Relaxed structures: Ti3W3Al2C4

A uniaxial stress strained Ti3W3Al2C4 along [0001]. Positive strain is tensile. The atoms and the rest of the lattice relaxed, so that the only stress is the imposed one.

Ti3W3Al2C4 (P3m1), relaxed in r2SCAN (VASP):
{"group": "P3m1", "cell": {"a": 3.007, "c": 18.707}, "sites": [["Al", "1a", 0, 0, 0.2503], ["Al", "1a", 0, 0, 0.7488], ["C", "1b", "1/3", "2/3", 0.0677], ["C", "1b", "1/3", "2/3", 0.4311], ["C", "1c", "2/3", "1/3", 0.5686], ["C", "1c", "2/3", "1/3", 0.9307], ["Ti", "1a", 0, 0, 0.5013], ["Ti", "1a", 0, 0, 0.9996], ["Ti", "1c", "2/3", "1/3", 0.371], ["W", "1b", "1/3", "2/3", 0.6324], ["W", "1b", "1/3", "2/3", 0.865], ["W", "1c", "2/3", "1/3", 0.1334]]}

Ti3W3Al2C4 (P3m1), relaxed in LDA (SIESTA):
{"group": "P3m1", "cell": {"a": 2.976, "c": 18.488}, "sites": [["Al", "1a", 0, 0, 0.2511], ["Al", "1a", 0, 0, 0.7487], ["C", "1b", "1/3", "2/3", 0.0676], ["C", "1b", "1/3", "2/3", 0.4312], ["C", "1c", "2/3", "1/3", 0.568], ["C", "1c", "2/3", "1/3", 0.9311], ["Ti", "1a", 0, 0, 0.501], ["Ti", "1a", 0, 0, 0.9997], ["Ti", "1c", "2/3", "1/3", 0.3712], ["W", "1b", "1/3", "2/3", 0.6319], ["W", "1b", "1/3", "2/3", 0.8654], ["W", "1c", "2/3", "1/3", 0.1332]]}

Ti3W3Al2C4 (P3m1), -1.6% uniaxial strain along [0001], relaxed in r2SCAN (VASP):
{"group": "P3m1", "cell": {"a": 3.019, "c": 18.407}, "sites": [["Al", "1a", 0, 0, 0.2507], ["Al", "1a", 0, 0, 0.7488], ["C", "1b", "1/3", "2/3", 0.0681], ["C", "1b", "1/3", "2/3", 0.4307], ["C", "1c", "2/3", "1/3", 0.5689], ["C", "1c", "2/3", "1/3", 0.9302], ["Ti", "1a", 0, 0, 0.5014], ["Ti", "1a", 0, 0, 0.9996], ["Ti", "1c", "2/3", "1/3", 0.3705], ["W", "1b", "1/3", "2/3", 0.6329], ["W", "1b", "1/3", "2/3", 0.8643], ["W", "1c", "2/3", "1/3", 0.1339]]}

Ti3W3Al2C4 (P3m1), -1.6% uniaxial strain along [0001], relaxed in PBEsol (VASP):
{"group": "P3m1", "cell": {"a": 3.004, "c": 18.312}, "sites": [["Al", "1a", 0, 0, 0.2512], ["Al", "1a", 0, 0, 0.7487], ["C", "1b", "1/3", "2/3", 0.0679], ["C", "1b", "1/3", "2/3", 0.4308], ["C", "1c", "2/3", "1/3", 0.5682], ["C", "1c", "2/3", "1/3", 0.9307], ["Ti", "1a", 0, 0, 0.5011], ["Ti", "1a", 0, 0, 0.9998], ["Ti", "1c", "2/3", "1/3", 0.3709], ["W", "1b", "1/3", "2/3", 0.6321], ["W", "1b", "1/3", "2/3", 0.865], ["W", "1c", "2/3", "1/3", 0.1336]]}

Ti3W3Al2C4 (P3m1), -1.6% uniaxial strain along [0001], relaxed in LDA (SIESTA):
{"group": "P3m1", "cell": {"a": 2.989, "c": 18.192}, "sites": [["Al", "1a", 0, 0, 0.2514], ["Al", "1a", 0, 0, 0.7487], ["C", "1b", "1/3", "2/3", 0.0679], ["C", "1b", "1/3", "2/3", 0.4308], ["C", "1c", "2/3", "1/3", 0.5682], ["C", "1c", "2/3", "1/3", 0.9307], ["Ti", "1a", 0, 0, 0.501], ["Ti", "1a", 0, 0, 0.9998], ["Ti", "1c", "2/3", "1/3", 0.3707], ["W", "1b", "1/3", "2/3", 0.6323], ["W", "1b", "1/3", "2/3", 0.8647], ["W", "1c", "2/3", "1/3", 0.1338]]}

Ti3W3Al2C4 (P3m1), -0.8% uniaxial strain along [0001], relaxed in r2SCAN (VASP):
{"group": "P3m1", "cell": {"a": 3.013, "c": 18.557}, "sites": [["Al", "1a", 0, 0, 0.2505], ["Al", "1a", 0, 0, 0.7488], ["C", "1b", "1/3", "2/3", 0.0679], ["C", "1b", "1/3", "2/3", 0.4309], ["C", "1c", "2/3", "1/3", 0.5687], ["C", "1c", "2/3", "1/3", 0.9305], ["Ti", "1a", 0, 0, 0.5013], ["Ti", "1a", 0, 0, 0.9996], ["Ti", "1c", "2/3", "1/3", 0.3707], ["W", "1b", "1/3", "2/3", 0.6327], ["W", "1b", "1/3", "2/3", 0.8647], ["W", "1c", "2/3", "1/3", 0.1337]]}

Ti3W3Al2C4 (P3m1), -0.8% uniaxial strain along [0001], relaxed in PBEsol (VASP):
{"group": "P3m1", "cell": {"a": 2.998, "c": 18.461}, "sites": [["Al", "1a", 0, 0, 0.2511], ["Al", "1a", 0, 0, 0.7487], ["C", "1b", "1/3", "2/3", 0.0677], ["C", "1b", "1/3", "2/3", 0.431], ["C", "1c", "2/3", "1/3", 0.5681], ["C", "1c", "2/3", "1/3", 0.9309], ["Ti", "1a", 0, 0, 0.501], ["Ti", "1a", 0, 0, 0.9997], ["Ti", "1c", "2/3", "1/3", 0.3712], ["W", "1b", "1/3", "2/3", 0.6319], ["W", "1b", "1/3", "2/3", 0.8653], ["W", "1c", "2/3", "1/3", 0.1333]]}

Ti3W3Al2C4 (P3m1), -0.8% uniaxial strain along [0001], relaxed in LDA (SIESTA):
{"group": "P3m1", "cell": {"a": 2.983, "c": 18.34}, "sites": [["Al", "1a", 0, 0, 0.2513], ["Al", "1a", 0, 0, 0.7487], ["C", "1b", "1/3", "2/3", 0.0677], ["C", "1b", "1/3", "2/3", 0.431], ["C", "1c", "2/3", "1/3", 0.5681], ["C", "1c", "2/3", "1/3", 0.9309], ["Ti", "1a", 0, 0, 0.501], ["Ti", "1a", 0, 0, 0.9997], ["Ti", "1c", "2/3", "1/3", 0.371], ["W", "1b", "1/3", "2/3", 0.6321], ["W", "1b", "1/3", "2/3", 0.8651], ["W", "1c", "2/3", "1/3", 0.1335]]}

Ti3W3Al2C4 (P3m1), +0.8% uniaxial strain along [0001], relaxed in r2SCAN (VASP):
{"group": "P3m1", "cell": {"a": 3.001, "c": 18.856}, "sites": [["Al", "1a", 0, 0, 0.2502], ["Al", "1a", 0, 0, 0.7489], ["C", "1b", "1/3", "2/3", 0.0676], ["C", "1b", "1/3", "2/3", 0.4313], ["C", "1c", "2/3", "1/3", 0.5685], ["C", "1c", "2/3", "1/3", 0.9309], ["Ti", "1a", 0, 0, 0.5013], ["Ti", "1a", 0, 0, 0.9995], ["Ti", "1c", "2/3", "1/3", 0.3713], ["W", "1b", "1/3", "2/3", 0.6322], ["W", "1b", "1/3", "2/3", 0.8653], ["W", "1c", "2/3", "1/3", 0.1331]]}

Ti3W3Al2C4 (P3m1), +0.8% uniaxial strain along [0001], relaxed in PBEsol (VASP):
{"group": "P3m1", "cell": {"a": 2.986, "c": 18.759}, "sites": [["Al", "1a", 0, 0, 0.2507], ["Al", "1a", 0, 0, 0.7488], ["C", "1b", "1/3", "2/3", 0.0673], ["C", "1b", "1/3", "2/3", 0.4315], ["C", "1c", "2/3", "1/3", 0.5679], ["C", "1c", "2/3", "1/3", 0.9313], ["Ti", "1a", 0, 0, 0.501], ["Ti", "1a", 0, 0, 0.9996], ["Ti", "1c", "2/3", "1/3", 0.3717], ["W", "1b", "1/3", "2/3", 0.6315], ["W", "1b", "1/3", "2/3", 0.8658], ["W", "1c", "2/3", "1/3", 0.1327]]}

Ti3W3Al2C4 (P3m1), +0.8% uniaxial strain along [0001], relaxed in LDA (SIESTA):
{"group": "P3m1", "cell": {"a": 2.971, "c": 18.636}, "sites": [["Al", "1a", 0, 0, 0.2509], ["Al", "1a", 0, 0, 0.7488], ["C", "1b", "1/3", "2/3", 0.0674], ["C", "1b", "1/3", "2/3", 0.4314], ["C", "1c", "2/3", "1/3", 0.5679], ["C", "1c", "2/3", "1/3", 0.9313], ["Ti", "1a", 0, 0, 0.5009], ["Ti", "1a", 0, 0, 0.9997], ["Ti", "1c", "2/3", "1/3", 0.3715], ["W", "1b", "1/3", "2/3", 0.6317], ["W", "1b", "1/3", "2/3", 0.8657], ["W", "1c", "2/3", "1/3", 0.1329]]}

Ti3W3Al2C4 (P3m1), +1.6% uniaxial strain along [0001], relaxed in r2SCAN (VASP):
{"group": "P3m1", "cell": {"a": 2.995, "c": 19.006}, "sites": [["Al", "1a", 0, 0, 0.25], ["Al", "1a", 0, 0, 0.7489], ["C", "1b", "1/3", "2/3", 0.0674], ["C", "1b", "1/3", "2/3", 0.4315], ["C", "1c", "2/3", "1/3", 0.5684], ["C", "1c", "2/3", "1/3", 0.9311], ["Ti", "1a", 0, 0, 0.5012], ["Ti", "1a", 0, 0, 0.9995], ["Ti", "1c", "2/3", "1/3", 0.3716], ["W", "1b", "1/3", "2/3", 0.632], ["W", "1b", "1/3", "2/3", 0.8656], ["W", "1c", "2/3", "1/3", 0.1328]]}

Ti3W3Al2C4 (P3m1), +1.6% uniaxial strain along [0001], relaxed in PBEsol (VASP):
{"group": "P3m1", "cell": {"a": 2.98, "c": 18.908}, "sites": [["Al", "1a", 0, 0, 0.2505], ["Al", "1a", 0, 0, 0.7488], ["C", "1b", "1/3", "2/3", 0.0672], ["C", "1b", "1/3", "2/3", 0.4317], ["C", "1c", "2/3", "1/3", 0.5678], ["C", "1c", "2/3", "1/3", 0.9314], ["Ti", "1a", 0, 0, 0.5011], ["Ti", "1a", 0, 0, 0.9996], ["Ti", "1c", "2/3", "1/3", 0.3721], ["W", "1b", "1/3", "2/3", 0.6313], ["W", "1b", "1/3", "2/3", 0.8661], ["W", "1c", "2/3", "1/3", 0.1324]]}

Ti3W3Al2C4 (P3m1), +1.6% uniaxial strain along [0001], relaxed in LDA (SIESTA):
{"group": "P3m1", "cell": {"a": 2.965, "c": 18.784}, "sites": [["Al", "1a", 0, 0, 0.2508], ["Al", "1a", 0, 0, 0.7488], ["C", "1b", "1/3", "2/3", 0.0672], ["C", "1b", "1/3", "2/3", 0.4316], ["C", "1c", "2/3", "1/3", 0.5678], ["C", "1c", "2/3", "1/3", 0.9314], ["Ti", "1a", 0, 0, 0.501], ["Ti", "1a", 0, 0, 0.9996], ["Ti", "1c", "2/3", "1/3", 0.3718], ["W", "1b", "1/3", "2/3", 0.6315], ["W", "1b", "1/3", "2/3", 0.8659], ["W", "1c", "2/3", "1/3", 0.1326]]}

Ti3W3Al2C4 (P3m1), +1.6% uniaxial strain along [0001], other dimensions held, relaxed in r2SCAN (VASP):
{"group": "P3m1", "cell": {"a": 3.007, "c": 19.006}, "sites": [["Al", "1a", 0, 0, 0.2498], ["Al", "1a", 0, 0, 0.7489], ["C", "1b", "1/3", "2/3", 0.0674], ["C", "1b", "1/3", "2/3", 0.4316], ["C", "1c", "2/3", "1/3", 0.5685], ["C", "1c", "2/3", "1/3", 0.9309], ["Ti", "1a", 0, 0, 0.5014], ["Ti", "1a", 0, 0, 0.9994], ["Ti", "1c", "2/3", "1/3", 0.3719], ["W", "1b", "1/3", "2/3", 0.6319], ["W", "1b", "1/3", "2/3", 0.8657], ["W", "1c", "2/3", "1/3", 0.1326]]}

Ti3W3Al2C4 (P3m1), +1.6% uniaxial strain along [0001], other dimensions held, relaxed in PBEsol (VASP):
{"group": "P3m1", "cell": {"a": 2.992, "c": 18.908}, "sites": [["Al", "1a", 0, 0, 0.2504], ["Al", "1a", 0, 0, 0.7488], ["C", "1b", "1/3", "2/3", 0.0671], ["C", "1b", "1/3", "2/3", 0.4318], ["C", "1c", "2/3", "1/3", 0.568], ["C", "1c", "2/3", "1/3", 0.9313], ["Ti", "1a", 0, 0, 0.5012], ["Ti", "1a", 0, 0, 0.9995], ["Ti", "1c", "2/3", "1/3", 0.3723], ["W", "1b", "1/3", "2/3", 0.6312], ["W", "1b", "1/3", "2/3", 0.8662], ["W", "1c", "2/3", "1/3", 0.1322]]}

Ti3W3Al2C4 (P3m1), +1.6% uniaxial strain along [0001], other dimensions held, relaxed in LDA (SIESTA):
{"group": "P3m1", "cell": {"a": 2.976, "c": 18.784}, "sites": [["Al", "1a", 0, 0, 0.2506], ["Al", "1a", 0, 0, 0.7488], ["C", "1b", "1/3", "2/3", 0.0671], ["C", "1b", "1/3", "2/3", 0.4317], ["C", "1c", "2/3", "1/3", 0.5679], ["C", "1c", "2/3", "1/3", 0.9313], ["Ti", "1a", 0, 0, 0.5012], ["Ti", "1a", 0, 0, 0.9995], ["Ti", "1c", "2/3", "1/3", 0.3721], ["W", "1b", "1/3", "2/3", 0.6313], ["W", "1b", "1/3", "2/3", 0.8661], ["W", "1c", "2/3", "1/3", 0.1323]]}
